Crystal record: Co2IrCu3Al3 (Fmm2)

Co2IrCu3Al3 was derived from CoCuAl (Imm2; itself made from Al by substitution) by replacing 33.3% of the Co by Ir in an ordered pattern.

We optimised the atoms and lattice with plane-wave r2SCAN in VASP, keeping the symmetry. We then ran the hybrid HSE06 (VASP) on the result. For comparison we relaxed it with PBEsol (VASP) and the machine-learned potential PET-OMat-S.

Computing times, on virtual CPUs of a shared Intel Xeon server
Method | k-points | One run
r2SCAN (VASP) | 9×9×9 | not given
r2SCAN (GPAW) | 9×9×9 | 12 min on 8 CPUs
PBEsol (VASP) | 9×9×9 | not given
MS1 (VASP) | 9×9×9 | not given
HSE06 (VASP) | 8×8×8 | not given
PET-OMat-S | n/a | under 1 s on 1 CPU
One run is the wall time to compute the 9-atom cell from scratch, at fixed geometry with those k-points, plus any analysis of its bands, orbitals and charges, which differs between methods. HSE06 (VASP) takes its exact exchange from every second k-point along each axis.

The properties listed below are for a state with no moment on Co. HSE06 tends to make a metal's bands too wide and its moments too large, so a GGA is often nearer to measurement. The density of states is a broadened average over interpolated bands, and can be 20% or more from the value at the Fermi level itself.

The crystal is orthorhombic (Fmm2). Its primitive cell in POSCAR format:
Co2IrCu3Al3
1.0
-2.8919 -2.8919 0
1.4459 1.4459 4.3494
-2.8945 5.7864 0
Al Ir Co Cu
3 1 2 3
Direct
0.0129 0.6846 0.3412
0.3297 0.6595 0
0.6717 0.6846 0.6588
0.9936 0.9872 0
0.3292 0.9884 0.6699
0.6593 0.9884 0.3301
0.6708 0.3416 0
0.9929 0.3328 0.6531
0.3398 0.3328 0.3469

At 0 K, PET-OMat-S finds no imaginary vibration in a supercell of 72 atoms.

Method | Formation energy (eV/atom) | Volume per atom (Å³) | Bulk modulus (GPa) | Density of states within 0.4 eV of E_F (states/eV per atom)
r2SCAN | −0.262 | 12.13 | n/a | 0.51
HSE06 | n/a | n/a | n/a | 0.27
PBEsol | −0.282 | 12.07 | n/a | 0.61
PET-OMat-S | −0.281 | 12.49 | 161 | n/a

It has no band gap in r2SCAN. It has none in HSE06 either. RPA@r2SCAN in the program VASP has no result, as it didn't converge within the allowed steps.